Relaxed structures from a DFT study of interstitial Mo in AlAs (F-43m)

They can include metastable forms and reference structures, such as a clean host or a free molecule. Learned potentials proposed many of the starting structures, and made any amorphous part.

A periodic cell (Al27As27Mo, charge +4, net moment 2 μB), relaxed in r2SCAN:
55
Lattice="-8.5181 0 8.5181 0 8.5181 8.5181 -8.5181 8.5181 0" pbc="T T T"
Al -0.1 0.098 0.101
Al -2.732 2.775 0.078
Al -5.666 5.66 0.176
Al -2.725 0.109 2.713
Al -0.071 2.746 2.728
Al -5.653 2.843 2.854
Al -8.483 5.659 2.869
Al -2.849 5.652 2.853
Al -5.676 8.469 2.861
As -4.249 4.248 4.256
As -7.081 7.071 4.264
As -9.912 9.927 4.288
Al -5.672 0.148 5.665
Al -8.485 2.836 5.682
Al -2.843 2.844 5.656
Al -11.171 5.679 5.67
Al -5.665 5.655 5.67
Al -0.167 5.689 5.665
Al -8.481 8.477 5.665
Al -2.858 8.483 5.68
Al -5.668 11.179 5.677
As -7.078 4.244 7.08
As -9.901 7.11 7.125
As -4.256 7.074 7.081
As -12.735 9.934 7.112
As -7.115 9.91 7.115
As -9.939 12.743 7.111
Al -5.674 2.841 8.483
Al -8.473 5.653 8.483
Al -2.856 5.665 8.481
Al -11.331 8.511 8.528
Al -5.653 8.486 8.479
Al -8.514 11.339 8.524
As -9.912 4.296 9.934
As -7.115 7.123 9.897
As -15.556 9.916 9.932
As -9.933 9.94 9.927
As -4.283 9.942 9.909
As -12.748 12.739 9.909
As -9.926 15.543 9.934
As -12.736 7.109 9.955
As -7.111 12.735 9.96
Al -5.669 5.682 11.167
Al -8.526 8.518 11.324
Al -11.343 11.337 11.342
As -9.955 7.122 12.732
As -12.751 9.907 12.744
As -7.114 9.934 12.736
As -12.712 15.576 12.737
As -15.615 12.743 12.754
As -9.911 12.731 12.754
Mo -14.189 14.202 14.168
As -9.937 9.927 15.572
As -12.772 12.733 15.626
As -15.615 15.568 15.652

A periodic cell (Al27As27Mo, charge +2, net moment 2 μB), relaxed in r2SCAN with forces of up to 0.11 eV/Å left:
55
Lattice="-8.5181 0 8.5181 0 8.5181 8.5181 -8.5181 8.5181 0" pbc="T T T"
Al -0.025 2.797 2.81
Al -2.861 5.657 2.834
Al -5.719 8.506 2.803
As -4.272 4.244 4.249
As -7.108 7.082 4.251
As -9.949 9.927 4.262
Al -8.529 8.496 5.642
Al -2.857 2.829 5.664
Al -5.687 5.657 5.661
Al -0.025 5.687 5.699
Al -2.831 8.504 5.689
Al -11.277 5.807 5.755
Al -5.829 11.239 5.761
As -7.107 4.244 7.08
As -4.271 7.077 7.08
As -12.779 9.928 7.089
As -9.95 12.751 7.09
As -9.881 7.119 7.158
As -7.149 9.85 7.154
Al -5.712 2.798 8.499
Al -8.513 5.614 8.526
Al -2.821 5.686 8.499
Al -11.399 8.495 8.507
Al -5.646 8.481 8.526
Al -0.014 8.508 8.507
Al -2.835 11.32 8.504
Al -8.526 11.361 8.51
Al -5.723 14.212 8.505
As -9.96 4.245 9.932
As -12.79 7.082 9.931
As -7.128 7.096 9.907
As -9.883 9.847 9.884
As -15.64 9.926 9.919
As -4.274 9.932 9.932
As -12.761 12.743 9.936
As -7.109 12.759 9.929
As -9.948 15.618 9.917
Al -11.265 11.233 11.215
Al -5.745 5.74 11.305
Al -2.819 8.52 11.325
Al -8.532 14.212 11.317
Al -8.511 8.479 11.389
Al -5.686 11.348 11.352
As -9.959 7.079 12.766
As -7.108 9.931 12.762
As -12.79 9.965 12.763
As -15.632 12.746 12.793
Mo -12.786 12.771 12.77
As -9.989 12.757 12.752
As -12.769 15.624 12.787
Al -5.716 8.52 14.217
Al -8.534 11.319 14.203
As -9.946 9.921 15.611
As -12.803 12.759 15.564
As -15.641 15.617 15.607

A periodic cell (Al27As27Mo), relaxed in r2SCAN with forces of up to 0.11 eV/Å left:
55
Lattice="-8.5181 0 8.5181 0 8.5181 8.5181 -8.5181 8.5181 0" pbc="T T T"
Al -2.842 5.677 2.843
Al -11.35 8.514 2.837
Al -8.508 11.351 2.847
As -4.26 4.254 4.261
As -7.1 7.096 4.255
As -9.936 9.937 4.266
Al -11.317 5.723 5.724
Al -5.678 5.677 5.678
Al -14.201 8.511 5.689
Al -8.521 8.505 5.668
Al -5.732 11.301 5.736
Al -11.355 11.354 5.684
Al -8.508 14.202 5.699
As -7.093 4.252 7.094
As -9.918 7.101 7.122
As -4.253 7.095 7.099
As -12.774 9.936 7.102
As -7.115 9.901 7.122
As -9.932 12.773 7.105
Al -8.522 0.016 8.519
Al -8.515 5.648 8.522
Al -11.372 8.504 8.518
Al -5.661 8.504 8.525
Al -14.192 11.351 8.528
Al -8.518 11.355 8.521
Al -2.843 11.353 8.514
Al -11.339 14.202 8.527
Al -5.698 14.204 8.511
As -9.941 4.253 9.947
As -12.784 7.095 9.94
As -7.115 7.102 9.924
As -15.618 9.944 9.937
As -9.917 9.901 9.923
As -4.261 9.938 9.941
As -12.76 12.784 9.93
As -7.103 12.775 9.935
As -9.932 15.636 9.931
Al -5.716 5.722 11.322
Al -11.305 11.303 11.304
Al -8.528 14.204 11.341
Al -14.205 8.523 11.351
Al -8.513 8.505 11.377
Al -5.683 11.355 11.357
As -9.937 7.093 12.785
As -12.781 9.931 12.776
As -7.098 9.937 12.779
As -15.624 12.783 12.796
Mo -12.779 12.792 12.778
As -9.932 12.788 12.76
As -12.775 15.633 12.78
Al -11.352 8.523 14.202
Al -8.528 11.354 14.192
As -9.94 9.946 15.615
As -12.795 12.786 15.629
As -15.627 15.637 15.627

A periodic cell (Al27As27Mo, charge -2), relaxed in r2SCAN with forces of up to 0.11 eV/Å left:
55
Lattice="-8.5181 0 8.5181 0 8.5181 8.5181 -8.5181 8.5181 0" pbc="T T T"
Al -0.025 0.035 0.009
Al -5.757 5.709 0.13
Al -2.731 0.105 2.714
As -4.238 4.233 4.25
As -7.092 7.087 4.243
As -9.875 9.971 4.226
Al -5.66 5.662 5.661
Al -8.512 8.504 5.678
Al -11.35 11.307 5.675
Al -0.058 5.709 5.758
As -9.968 7.022 7.01
As -7.041 9.941 7.042
As -7.077 4.238 7.081
As -4.244 7.085 7.094
As -12.795 9.859 7.052
As -9.97 12.736 7.133
Al -11.349 2.886 8.491
Al -8.486 5.708 8.492
Al -11.344 8.456 8.461
Al -5.685 8.498 8.513
Al -14.158 11.318 8.481
Al -8.488 11.309 8.495
Al -11.369 14.162 8.534
As -9.924 4.29 9.905
As -9.88 9.845 9.899
As -15.605 9.955 9.928
As -4.243 9.977 9.872
As -12.757 12.723 9.936
As -9.915 15.599 9.908
As -7.004 7.017 9.978
As -12.765 7.118 9.961
As -7.14 12.725 10.001
Al -8.503 2.877 11.312
Al -11.302 11.297 11.309
Al -11.342 5.679 11.361
Al -8.447 8.45 11.364
Al -14.192 8.527 11.357
Al -5.672 11.304 11.377
Al -8.543 14.17 11.375
Al -14.002 14.152 11.492
As -12.594 15.847 12.608
As -12.75 9.929 12.75
As -9.938 7.109 12.792
As -7.048 9.858 12.821
As -9.937 12.729 12.765
As -15.842 12.749 12.875
Mo -14.058 14.146 14.041
Al -11.482 14.167 14.006
Al -14.103 11.439 14.082
Al -11.359 8.522 14.191
Al -8.485 11.323 14.167
Al -14.179 16.817 14.193
As -9.948 9.965 15.605
As -12.909 12.795 15.83
As -15.709 15.619 15.753

A periodic cell (Al27As27Mo, charge -2, net moment 2 μB), relaxed in r2SCAN:
55
Lattice="-8.5181 0 8.5181 0 8.5181 8.5181 -8.5181 8.5181 0" pbc="T T T"
Al -2.833 2.849 0.018
Al -0.061 0.068 0.057
Al -2.785 0.065 2.796
Al -5.683 8.503 2.823
As -4.25 4.259 4.262
As -7.103 7.092 4.258
As -9.919 9.963 4.262
Al -5.677 5.672 5.686
Al -8.532 8.504 5.683
Al -2.827 8.506 5.684
Al -5.699 11.314 5.659
Al -11.35 11.353 5.7
As -7.104 4.258 7.109
As -9.97 7.083 7.069
As -4.249 7.089 7.113
As -12.789 9.918 7.088
As -7.106 9.908 7.107
As -9.91 12.779 7.106
Al -8.526 5.702 8.515
Al -11.367 8.502 8.511
Al -5.675 8.504 8.539
Al -14.185 11.348 8.524
Al -8.509 11.343 8.532
Al -11.341 14.181 8.537
As -9.951 4.279 9.931
As -12.804 7.084 9.913
As -4.255 9.964 9.926
As -7.085 12.79 9.921
As -9.934 15.619 9.95
As -7.079 7.074 9.962
As -9.925 9.91 9.953
As -15.625 9.962 9.957
As -12.774 12.773 9.96
Al -8.549 2.848 11.332
Al -11.361 5.705 11.36
Al -8.492 8.493 11.391
Al -11.35 11.342 11.366
Al -5.691 11.349 11.365
Al -14.155 14.193 11.438
Al -8.523 14.176 11.355
As -12.691 15.764 12.611
As -15.671 12.69 12.711
As -9.913 7.073 12.81
As -12.775 9.907 12.767
As -7.068 9.911 12.817
As -9.963 12.792 12.79
Al -11.466 14.247 14.143
Al -8.522 11.352 14.187
Mo -14.175 14.204 14.229
Al -14.177 16.907 14.224
Al -16.943 14.204 14.25
As -9.963 9.968 15.623
As -12.757 12.655 15.641
As -15.769 15.772 15.732
Al -14.246 14.242 16.937

A periodic cell (Al27As27Mo, charge -4), relaxed in r2SCAN:
55
Lattice="-8.5181 0 8.5181 0 8.5181 8.5181 -8.5181 8.5181 0" pbc="T T T"
Al -2.809 2.796 0.022
Al -8.498 11.267 2.843
As -7.087 7.086 4.24
As -4.232 4.23 4.252
As -9.925 9.897 4.26
Al -5.664 5.658 5.669
Al -8.503 8.497 5.705
Al -11.33 11.319 5.695
As -7.064 9.976 7.047
As -7.093 4.24 7.097
As -9.944 7.052 7.07
As -4.247 7.101 7.087
As -12.783 9.9 7.08
As -9.899 12.78 7.074
Al -8.515 5.672 8.537
Al -11.351 8.475 8.5
Al -5.695 8.531 8.5
Al -0.031 8.518 8.515
Al -14.172 11.328 8.522
Al -8.498 11.342 8.502
Al -11.342 14.159 8.504
As -9.905 4.199 9.949
As -12.769 7.045 9.912
As -7.057 7.083 9.942
As -15.607 9.9 9.919
As -9.923 9.911 9.932
As -4.238 9.914 9.934
As -12.783 12.788 9.945
As -7.059 12.766 9.905
As -9.923 15.588 9.919
Al -14.151 8.498 11.332
Al -5.678 11.319 11.349
Al -11.354 11.351 11.346
Al -8.502 14.151 11.331
Al -11.311 17.016 11.321
Al -11.31 5.667 11.351
Al -8.489 8.483 11.371
Al -14.154 14.198 11.47
As -15.784 12.804 12.579
As -12.687 15.76 12.68
As -9.908 7.079 12.81
As -7.071 9.907 12.802
As -12.813 9.981 12.773
As -9.955 12.792 12.772
Al -14.223 11.545 14.15
Al -11.364 8.537 14.15
Al -8.527 11.343 14.168
Al -16.89 14.197 14.227
Mo -14.194 14.163 14.187
Al -11.487 14.178 14.173
Al -14.198 16.899 14.209
As -9.939 9.93 15.602
As -12.63 12.681 15.712
As -15.673 15.727 15.751
Al -14.168 14.145 16.895

A periodic cell (Al27As27Mo, charge +6), relaxed in r2SCAN:
55
Lattice="-8.5181 0 8.5181 0 8.5181 8.5181 -8.5181 8.5181 0" pbc="T T T"
Al -0.126 0.124 0.13
Al -2.692 2.689 0.124
Al -5.666 5.696 0.231
Al -2.684 0.125 2.69
Al -0.124 2.684 2.696
Al -5.644 2.851 2.855
Al -2.855 5.64 2.86
Al -8.464 5.67 2.869
Al -5.678 8.459 2.875
As -4.248 4.244 4.255
As -7.067 7.059 4.271
As -9.91 9.911 4.318
Al -5.668 0.24 5.662
Al -2.851 2.85 5.654
Al -8.479 2.853 5.686
Al -5.662 5.637 5.672
Al -11.107 5.692 5.669
Al -0.23 5.696 5.66
Al -8.462 8.457 5.665
Al -2.869 8.463 5.681
Al -5.673 11.111 5.666
As -7.081 4.244 7.085
As -9.896 7.126 7.143
As -4.262 7.063 7.073
As -7.118 9.899 7.125
As -12.72 9.954 7.135
As -9.942 12.732 7.116
Al -5.685 2.85 8.484
Al -8.478 5.639 8.48
Al -2.863 5.673 8.471
Al -11.321 8.531 8.537
Al -5.653 8.462 8.468
Al -8.513 11.337 8.517
As -9.925 4.287 9.929
As -7.141 7.132 9.892
As -15.542 9.914 9.944
As -4.304 9.915 9.915
As -9.93 9.96 9.926
As -12.738 12.733 9.908
As -7.11 12.73 9.947
As -9.922 15.525 9.931
As -12.714 7.128 9.964
Al -5.676 5.693 11.106
Al -8.535 8.537 11.317
Al -11.341 11.337 11.341
As -9.961 7.135 12.712
As -12.734 9.9 12.736
As -7.134 9.959 12.717
As -9.906 12.73 12.738
As -15.576 12.782 12.801
As -12.785 15.575 12.791
Mo -14.182 14.171 14.192
As -9.937 9.916 15.545
As -12.794 12.78 15.577
As -15.583 15.58 15.582

A periodic cell (Al27As27Mo, charge +6, net moment 2 μB), relaxed in r2SCAN with forces of up to 0.10 eV/Å left:
55
Lattice="-8.5181 0 8.5181 0 8.5181 8.5181 -8.5181 8.5181 0" pbc="T T T"
Al -2.813 2.827 0.015
Al -5.729 5.717 0.034
Al -2.798 0.027 2.806
Al -5.675 2.847 2.847
Al -0.017 2.826 2.816
Al -8.488 5.721 2.801
Al -2.851 5.694 2.853
As -4.26 4.229 4.26
As -7.079 7.088 4.259
As -9.939 9.923 4.264
Al -8.527 8.509 5.629
Al -5.719 0.026 5.716
Al -8.5 2.822 5.707
Al -2.845 2.851 5.675
Al -5.666 5.695 5.67
Al -0.029 5.72 5.724
Al -11.225 5.789 5.798
Al -5.853 11.274 5.836
As -7.089 4.255 7.089
As -4.253 7.086 7.082
As -12.776 9.924 7.093
As -9.944 12.749 7.091
As -9.874 7.141 7.172
As -7.171 9.819 7.18
Al -8.513 0.045 8.522
Al -5.703 2.831 8.504
Al -8.517 5.638 8.52
Al -2.79 5.719 8.492
Al -11.418 8.511 8.51
Al -5.617 8.508 8.53
Al -8.521 11.409 8.522
As -9.948 4.255 9.949
As -7.164 7.143 9.869
As -9.872 9.821 9.869
As -15.621 9.941 9.932
As -4.26 9.924 9.944
As -9.919 15.608 9.926
As -12.781 7.085 9.958
As -7.095 12.748 9.95
As -12.75 12.765 9.97
Al -5.809 5.787 11.238
Al -11.189 11.281 11.204
Al -14.23 8.541 11.328
Al -8.51 8.507 11.411
As -9.957 7.088 12.784
As -7.097 9.92 12.774
As -12.778 10.002 12.78
As -15.596 12.765 12.802
Mo -12.778 12.761 12.785
As -9.957 12.768 12.761
As -12.774 15.537 12.778
Al -11.322 8.543 14.231
As -9.927 9.937 15.629
As -12.806 12.767 15.588
As -15.63 15.607 15.632

A periodic cell (Al27As27Mo, charge -3, net moment 1 μB), relaxed in r2SCAN:
55
Lattice="-8.5181 0 8.5181 0 8.5181 8.5181 -8.5181 8.5181 0" pbc="T T T"
Al -0.03 0.014 0.016
Al -2.773 0.04 2.776
As -4.229 4.24 4.24
As -7.088 7.09 4.245
As -9.895 9.941 4.231
Al -5.658 5.66 5.662
Al -8.511 8.507 5.689
Al -11.322 11.328 5.675
As -9.969 7.041 7.029
As -7.085 4.239 7.085
As -4.243 7.087 7.095
As -12.777 9.888 7.051
As -7.052 9.947 7.06
As -9.919 12.776 7.1
Al -8.505 5.698 8.499
Al -11.343 8.479 8.477
Al -5.69 8.499 8.522
Al -14.157 11.322 8.493
Al -8.489 11.334 8.499
Al -11.357 14.159 8.531
Al -5.709 14.223 8.514
As -9.92 4.249 9.905
As -12.765 7.102 9.937
As -15.602 9.931 9.917
As -9.901 9.892 9.916
As -4.233 9.94 9.899
As -7.101 12.764 9.949
As -9.926 15.597 9.925
As -7.038 7.031 9.97
As -12.782 12.754 9.953
Al -8.512 2.82 11.302
Al -11.324 5.677 11.342
Al -11.335 11.327 11.337
Al -5.667 11.322 11.346
Al -14.175 8.521 11.352
Al -8.469 8.471 11.36
Al -8.53 14.165 11.364
Al -14.131 14.133 11.516
As -12.652 15.776 12.619
As -9.915 7.088 12.793
As -12.771 9.945 12.775
As -7.052 9.889 12.795
As -15.807 12.695 12.758
As -9.956 12.76 12.781
Al -14.14 11.47 14.13
Mo -14.141 14.164 14.134
Al -11.512 14.157 14.107
Al -11.35 8.513 14.176
Al -8.499 11.328 14.16
Al -16.963 14.22 14.231
Al -14.176 16.865 14.185
As -9.934 9.941 15.601
As -15.694 15.702 15.743
As -12.786 12.745 15.805
Al -11.334 11.349 17.018

A periodic cell (Al27As27Mo, charge -1, net moment 1 μB), relaxed in r2SCAN:
55
Lattice="-8.5181 0 8.5181 0 8.5181 8.5181 -8.5181 8.5181 0" pbc="T T T"
Al -2.843 0.007 2.847
Al -5.678 2.84 2.841
Al -2.842 5.673 2.839
Al -8.496 11.342 2.848
Al -5.667 8.5 2.851
As -4.258 4.265 4.261
As -7.107 7.095 4.268
As -9.935 9.943 4.268
Al -5.672 0.006 5.679
Al -11.321 5.732 5.724
Al -5.677 5.673 5.682
Al -8.518 8.506 5.673
Al -2.857 8.501 5.664
Al -5.717 11.281 5.73
Al -11.358 11.356 5.683
As -7.093 4.242 7.099
As -9.913 7.105 7.123
As -4.262 7.098 7.105
As -12.77 9.943 7.1
As -7.117 9.913 7.127
As -9.932 12.784 7.104
Al -8.521 0.016 8.517
Al -8.514 5.638 8.524
Al -11.369 8.507 8.518
Al -5.663 8.504 8.527
Al -14.188 11.339 8.54
Al -2.847 11.343 8.501
Al -8.515 11.36 8.523
Al -11.349 14.206 8.533
As -9.941 4.242 9.944
As -12.773 7.099 9.932
As -7.118 7.107 9.923
As -15.609 9.928 9.949
As -9.913 9.912 9.921
As -4.263 9.944 9.941
As -12.765 12.785 9.931
As -7.103 12.788 9.939
As -9.936 15.643 9.934
Al -5.716 5.727 11.32
Al -11.325 11.281 11.306
Al -8.511 8.504 11.374
Al -8.537 14.207 11.351
As -9.931 7.094 12.774
As -12.783 9.929 12.774
As -7.099 9.945 12.777
As -15.617 12.78 12.795
Mo -12.78 12.801 12.778
As -9.941 12.784 12.76
As -12.776 15.646 12.779
Al -8.538 11.348 14.193
Al -17.017 14.203 14.208
As -9.952 9.931 15.602
As -12.792 12.789 15.626
As -15.622 15.643 15.622
Al -14.206 14.209 17.024

A periodic cell (Al27As27Mo, charge +1, net moment 1 μB), relaxed in r2SCAN with forces of up to 0.11 eV/Å left:
55
Lattice="-8.5181 0 8.5181 0 8.5181 8.5181 -8.5181 8.5181 0" pbc="T T T"
Al -0.015 2.814 2.828
Al -2.859 5.664 2.835
As -7.102 7.085 4.241
As -4.271 4.242 4.25
As -9.948 9.923 4.26
Al -8.541 8.475 5.646
Al -2.852 2.825 5.669
Al -11.317 5.715 5.712
Al -5.684 5.664 5.663
Al -8.533 14.196 5.703
Al -5.815 11.288 5.789
As -7.099 4.246 7.082
As -9.928 7.078 7.114
As -4.26 7.082 7.082
As -7.148 9.841 7.136
As -12.782 9.925 7.089
As -9.942 12.748 7.096
Al -5.694 2.816 8.507
Al -8.528 5.623 8.511
Al -11.398 8.477 8.498
Al -5.656 8.475 8.526
Al -8.528 11.334 8.512
Al -2.845 11.337 8.512
Al -11.333 14.196 8.508
Al -5.727 14.199 8.506
As -9.957 4.246 9.939
As -12.801 7.083 9.936
As -7.127 7.077 9.91
As -9.907 9.842 9.891
As -15.636 9.941 9.922
As -4.273 9.926 9.932
As -12.754 12.753 9.925
As -7.115 12.753 9.922
As -9.939 15.626 9.918
Al -11.243 11.291 11.233
Al -5.737 5.712 11.308
Al -14.223 8.53 11.335
Al -2.831 8.51 11.335
Al -5.689 11.345 11.348
Al -8.528 14.201 11.314
Al -8.513 8.474 11.379
As -9.939 12.758 12.737
As -9.957 7.082 12.775
As -7.107 9.925 12.762
As -12.79 9.99 12.768
As -15.635 12.753 12.801
Mo -12.789 12.768 12.767
As -12.786 15.624 12.77
Al -11.357 8.526 14.198
Al -5.705 8.51 14.204
Al -8.522 11.335 14.192
As -9.947 9.944 15.607
As -12.822 12.756 15.609
As -15.641 15.626 15.614
Al -8.533 8.527 17.023

A periodic cell (Al27As27Mo, charge +3, net moment 3 μB), relaxed in r2SCAN with forces of up to 0.12 eV/Å left:
55
Lattice="-8.5181 0 8.5181 0 8.5181 8.5181 -8.5181 8.5181 0" pbc="T T T"
Al -0.023 2.785 2.797
Al -2.86 5.653 2.838
Al -5.725 8.49 2.795
As -4.272 4.245 4.248
As -7.103 7.078 4.256
As -9.953 9.929 4.261
Al -8.528 8.501 5.626
Al -2.862 2.831 5.659
Al -5.682 5.653 5.661
Al -0.025 5.697 5.707
Al -2.815 8.486 5.705
Al -11.246 5.792 5.793
Al -5.812 11.222 5.794
As -7.103 4.25 7.085
As -4.278 7.076 7.083
As -12.779 9.928 7.084
As -9.955 12.753 7.083
As -9.879 7.147 7.16
As -7.168 9.858 7.152
Al -5.724 2.785 8.497
Al -8.528 5.609 8.51
Al -2.814 5.697 8.495
Al -11.414 8.501 8.51
Al -5.643 8.5 8.509
Al -0.013 8.501 8.509
Al -2.814 11.304 8.525
Al -8.53 11.381 8.508
Al -5.726 14.216 8.521
As -9.953 4.251 9.937
As -12.783 7.078 9.935
As -7.178 7.147 9.859
As -15.636 9.913 9.92
As -9.888 9.858 9.868
As -4.279 9.928 9.935
As -7.105 12.755 9.933
As -9.941 15.609 9.92
As -12.778 12.754 9.96
Al -5.81 5.792 11.227
Al -11.244 11.222 11.226
Al -2.813 8.516 11.313
Al -8.517 14.216 11.313
Al -8.529 8.5 11.393
Al -5.683 11.349 11.356
As -9.954 7.077 12.76
As -7.104 9.928 12.759
As -12.787 9.955 12.77
As -15.596 12.754 12.778
Mo -12.787 12.763 12.769
As -9.979 12.756 12.763
As -12.784 15.577 12.771
Al -5.726 8.515 14.225
Al -8.515 11.304 14.224
As -9.942 9.913 15.615
As -12.793 12.755 15.577
As -15.637 15.61 15.616

A periodic cell (Al27As27Mo, charge +5, net moment 1 μB), relaxed in r2SCAN:
55
Lattice="-8.5181 0 8.5181 0 8.5181 8.5181 -8.5181 8.5181 0" pbc="T T T"
Al -0.119 0.123 0.115
Al -2.721 2.754 0.09
Al -5.676 5.689 0.208
Al -2.705 0.127 2.7
Al -0.095 2.737 2.716
Al -5.646 2.841 2.858
Al -2.85 5.647 2.857
Al -8.474 5.669 2.868
Al -5.678 8.469 2.866
As -4.25 4.248 4.255
As -7.074 7.069 4.265
As -9.91 9.925 4.302
Al -5.669 0.167 5.662
Al -8.476 2.839 5.686
Al -2.853 2.844 5.654
Al -11.133 5.692 5.659
Al -5.664 5.65 5.67
Al -0.2 5.698 5.67
Al -8.474 8.469 5.662
Al -2.86 8.476 5.683
Al -5.669 11.142 5.673
As -7.078 4.247 7.081
As -9.899 7.12 7.131
As -4.26 7.073 7.077
As -12.735 9.936 7.118
As -7.117 9.901 7.119
As -9.945 12.732 7.115
Al -5.683 2.841 8.479
Al -8.476 5.648 8.48
Al -2.861 5.674 8.477
Al -11.328 8.521 8.529
Al -5.651 8.478 8.477
Al -8.515 11.332 8.519
As -9.919 4.299 9.929
As -7.128 7.129 9.895
As -15.553 9.921 9.939
As -9.931 9.944 9.925
As -4.29 9.934 9.91
As -12.743 12.73 9.909
As -9.925 15.538 9.932
As -12.725 7.12 9.959
As -7.113 12.726 9.956
Al -5.663 5.702 11.135
Al -8.529 8.528 11.323
Al -11.339 11.331 11.341
As -9.956 7.129 12.725
As -12.74 9.902 12.741
As -7.119 9.939 12.732
As -9.903 12.723 12.745
As -15.591 12.747 12.784
As -12.736 15.555 12.762
Mo -14.188 14.174 14.186
As -9.939 9.928 15.559
As -12.776 12.747 15.599
As -15.608 15.554 15.631

A periodic cell (Al64As64Mo, charge +2, net moment 2 μB), relaxed in r2SCAN:
129
Lattice="-11.3574 0 11.3574 0 11.3574 11.3574 -11.3574 11.3574 0" pbc="T T T"
Al -0.016 0.015 0.012
Al -2.826 2.825 0.014
Al -2.827 0.015 2.823
Al -5.669 2.846 2.84
Al -0.016 2.827 2.824
Al -8.514 5.684 2.842
Al -2.846 5.667 2.842
Al -11.356 8.529 2.84
Al -5.683 8.514 2.842
Al -8.532 11.355 2.84
As -4.265 4.265 4.267
As -7.099 7.101 4.257
As -9.934 9.933 4.263
As -12.779 12.78 4.26
Al -5.648 0.019 5.653
Al -8.515 2.848 5.682
Al -2.841 2.843 5.671
Al -11.354 5.684 5.682
Al -5.684 5.684 5.682
Al -0.008 5.651 5.657
Al -8.515 8.514 5.681
Al -2.846 8.514 5.682
Al -11.356 11.355 5.665
Al -5.684 11.354 5.682
As -7.099 4.263 7.098
As -9.939 7.101 7.097
As -4.261 7.1 7.097
As -12.78 9.932 7.095
As -7.1 9.939 7.097
As -15.617 12.783 7.102
As -9.931 12.78 7.093
As -12.778 15.621 7.1
Al -8.545 0.019 8.546
Al -11.357 2.846 8.528
Al -5.682 2.849 8.515
Al -8.515 5.684 8.513
Al -2.846 5.683 8.513
Al -11.354 8.514 8.514
Al -5.685 8.514 8.513
Al -0.007 8.545 8.543
Al -14.172 11.38 8.501
Al -8.514 11.354 8.513
Al -2.845 11.354 8.529
Al -11.384 14.167 8.497
Al -16.943 8.671 8.603
Al -8.664 16.921 8.62
As -9.93 4.264 9.931
As -12.782 7.095 9.928
As -7.1 7.1 9.936
As -9.932 9.933 9.93
As -4.265 9.93 9.932
As -18.453 12.782 9.936
As -12.776 12.774 9.95
As -7.094 12.781 9.928
As -15.621 15.625 9.934
As -12.776 18.456 9.933
As -15.546 9.994 10.008
As -10.003 15.536 10.013
Al -14.204 14.205 11.35
Al -8.526 2.843 11.356
Al -11.354 5.666 11.351
Al -5.684 5.683 11.352
Al -14.167 8.492 11.387
Al -8.514 8.514 11.352
Al -2.843 8.525 11.355
Al -11.346 11.345 11.352
Al -17.054 11.379 11.381
Al -5.667 11.353 11.352
Al -8.492 14.162 11.389
Al -11.38 17.055 11.382
As -12.779 4.266 12.776
As -15.626 7.095 12.771
As -9.932 7.096 12.778
As -18.459 9.931 12.773
As -12.771 9.941 12.783
As -7.097 9.933 12.778
As -21.294 12.78 12.775
As -15.605 12.774 12.777
As -9.942 12.77 12.785
As -4.265 12.779 12.776
As -18.456 15.623 12.778
As -12.774 15.607 12.778
As -7.096 15.627 12.771
As -15.623 18.456 12.779
As -9.929 18.461 12.771
As -12.779 21.294 12.775
Al -8.539 5.653 14.194
Al -11.371 8.497 14.184
Al -5.654 8.542 14.195
Al -14.203 11.345 14.207
Al -8.499 11.368 14.186
Al -17.058 14.166 14.169
Al -11.346 14.202 14.207
Al -14.17 17.055 14.172
As -15.539 15.534 15.548
As -12.778 7.097 15.621
As -15.625 9.933 15.622
As -9.973 9.969 15.58
As -18.462 12.781 15.623
As -12.769 12.769 15.61
As -7.098 12.782 15.619
As -21.311 15.611 15.602
As -9.933 15.627 15.62
As -18.436 18.437 15.64
As -12.782 18.461 15.625
As -15.61 21.314 15.604
Al -16.922 16.917 16.898
Al -8.586 8.612 16.981
Al -19.901 14.206 17.013
Al -14.207 19.902 17.013
Al -11.369 11.368 17.053
Al -14.163 14.161 17.061
As -15.67 18.451 18.447
As -12.779 9.934 18.456
As -15.626 12.78 18.459
As -9.936 12.783 18.454
As -12.782 15.626 18.457
As -18.456 15.669 18.453
As -21.284 18.439 18.474
Mo -18.456 18.461 18.457
As -18.442 21.313 18.469
Al -17.015 14.206 19.894
Al -14.207 17.015 19.892
As -18.464 18.452 21.236
As -12.779 12.779 21.289
As -15.604 15.605 21.308
As -21.309 21.314 21.3
Al -17.019 17.016 22.703
Al -19.899 19.902 22.703
